Relaxed structures: La5Ir2O12

One point defect at a time was put into La5Ir2O12: O vacancy (site 1 of 4); La vacancy (site 3 of 3). The perfect cell has 38 atoms. Its lattice was held, and the atoms relaxed.

A neutral O vacancy (site 1 of 4) in La5Ir2O12 (C2/m), 38-atom cell, relaxed in r2SCAN:
37
Lattice="-6.4356 -3.1072 -0.0042 -4.1896 3.1072 -7.32 2.246 -6.2144 -7.3158" pbc="T T T"
La -6.697 -3.141 -12.202
O -4.918 -4.651 -11.584
O -4.938 -1.574 -11.575
Ir -3.07 -4.501 -10.933
Ir -3.095 -1.719 -10.922
O -7.642 -4.669 -10.413
O -1.184 -4.642 -10.405
O -7.625 -1.662 -10.401
La -5.877 -6.198 -9.765
O -3.437 -6.301 -9.744
O -3.46 -3.117 -9.721
O -3.485 0.096 -9.718
La -1.382 -6.202 -8.385
La -7.832 -3.118 -8.379
O 0.468 -4.692 -7.884
O -5.99 -4.644 -7.865
O -5.994 -1.569 -7.879
O -5.977 1.587 -7.902
La -4.217 -3.09 -7.231
O -2.395 -7.802 -6.786
O -2.402 -4.646 -6.756
O -8.824 -1.519 -6.777
O -2.397 -1.568 -6.744
La -0.555 -3.132 -6.258
La -6.968 0.026 -6.274
O -4.942 -3.115 -4.853
La -2.446 0.034 -4.86
O -4.916 0.081 -4.855
O -4.965 -6.299 -4.835
O -0.769 -1.649 -4.254
O -7.182 -1.448 -4.265
Ir -5.32 -4.655 -3.675
Ir -5.293 -1.56 -3.69
O -3.415 -1.455 -3.083
O -5.663 -3.101 -2.52
La -1.746 -3.121 -2.483
La -6.393 -3.124 -0.128

A neutral O vacancy (site 1 of 4) in La5Ir2O12 (C2/m), 38-atom cell, relaxed in PBEsol:
37
Lattice="-6.3853 -3.0929 -0.0071 -4.1602 3.0929 -7.255 2.2251 -6.1857 -7.2479" pbc="T T T"
La -6.649 -3.127 -12.093
O -4.894 -4.632 -11.484
O -4.916 -1.564 -11.475
Ir -3.052 -4.485 -10.832
Ir -3.077 -1.705 -10.821
O -7.577 -4.644 -10.316
O -1.17 -4.623 -10.305
O -7.56 -1.657 -10.306
O -3.415 -6.265 -9.653
La -5.835 -6.169 -9.681
O -3.441 -3.102 -9.623
O -3.462 0.087 -9.63
La -1.367 -6.173 -8.31
La -7.768 -3.105 -8.307
O 0.462 -4.672 -7.812
O -5.949 -4.621 -7.795
O -5.952 -1.565 -7.811
O -5.932 1.582 -7.834
La -4.188 -3.077 -7.167
O -2.377 -7.768 -6.727
O -2.385 -4.624 -6.696
O -2.381 -1.563 -6.683
O -8.757 -1.509 -6.721
La -0.56 -3.118 -6.202
La -6.921 0.026 -6.222
O -4.929 -6.271 -4.797
O -4.902 -3.101 -4.817
La -2.43 0.034 -4.818
O -4.879 0.083 -4.816
O -0.775 -1.643 -4.222
O -7.137 -1.439 -4.235
Ir -5.253 -1.549 -3.659
Ir -5.28 -4.638 -3.645
O -3.378 -1.446 -3.054
O -5.622 -3.086 -2.496
La -1.733 -3.108 -2.463
La -6.346 -3.108 -0.119

A neutral La vacancy (site 3 of 3) in La5Ir2O12 (C2/m), 38-atom cell, relaxed in r2SCAN:
37
Lattice="-6.4356 -3.1072 -0.0042 -4.1896 3.1072 -7.32 2.246 -6.2144 -7.3158" pbc="T T T"
La -6.602 -3.157 -12.239
O -2.725 -3.12 -12.14
O -4.894 -1.462 -11.516
O -4.918 -4.703 -11.397
Ir -3.1 -4.654 -10.989
Ir -3.054 -1.582 -10.98
O -1.251 -4.758 -10.418
O -7.65 -4.566 -10.396
O -3.453 -6.219 -9.758
O -3.356 -3.111 -9.796
O -3.421 0.006 -9.779
La -5.971 -6.228 -9.721
La -1.335 -6.255 -8.318
La -7.785 -3.063 -8.319
O -5.836 -1.777 -8.159
O -5.995 -4.681 -7.864
O 0.407 -4.612 -7.879
La -4.179 -3.111 -7.328
La -10.51 -0.013 -7.303
O -2.606 -7.552 -6.796
O -9.042 -1.762 -6.793
O -2.348 -4.624 -6.704
O -2.362 -1.601 -6.717
La -0.566 -3.116 -6.259
O -4.926 -6.212 -4.866
O -5 -3.093 -4.852
La -2.461 0.033 -4.922
O -4.973 -0.002 -4.837
O -0.714 -1.64 -4.196
O -7.178 -1.533 -4.079
Ir -5.304 -4.628 -3.674
Ir -5.355 -1.561 -3.685
O -3.478 -4.742 -3.121
O -3.52 -1.477 -3.134
O -5.603 -3.106 -2.49
La -1.738 -3.089 -2.272
O -1.643 -1.305 -0.87

A neutral La vacancy (site 3 of 3) in La5Ir2O12 (C2/m), 38-atom cell, relaxed in PBEsol:
37
Lattice="-6.3853 -3.0929 -0.0071 -4.1602 3.0929 -7.255 2.2251 -6.1857 -7.2479" pbc="T T T"
La -6.556 -3.137 -12.125
O -2.708 -3.106 -12.038
O -4.876 -1.448 -11.419
O -4.901 -4.687 -11.307
Ir -3.083 -4.635 -10.889
Ir -3.037 -1.572 -10.881
O -1.234 -4.737 -10.317
O -7.586 -4.542 -10.3
O -3.434 -6.19 -9.661
O -3.341 -3.095 -9.701
O -3.404 0.004 -9.682
La -5.928 -6.199 -9.642
La -1.321 -6.22 -8.248
La -7.725 -3.054 -8.248
O -5.796 -1.771 -8.082
O -5.952 -4.658 -7.798
O 0.403 -4.591 -7.807
La -4.148 -3.1 -7.263
La -10.427 -0.01 -7.239
O -2.588 -7.509 -6.738
O -8.978 -1.758 -6.737
O -2.347 -1.598 -6.658
O -2.332 -4.6 -6.647
La -0.567 -3.101 -6.202
La -2.446 0.028 -4.872
O -4.887 -6.183 -4.831
O -4.956 -3.08 -4.813
O -4.929 -0.003 -4.802
O -0.724 -1.637 -4.163
O -7.138 -1.524 -4.057
Ir -5.266 -4.611 -3.64
Ir -5.317 -1.554 -3.649
O -3.439 -4.727 -3.084
O -3.479 -1.465 -3.097
O -5.562 -3.093 -2.459
La -1.728 -3.075 -2.256
O -1.623 -1.294 -0.864
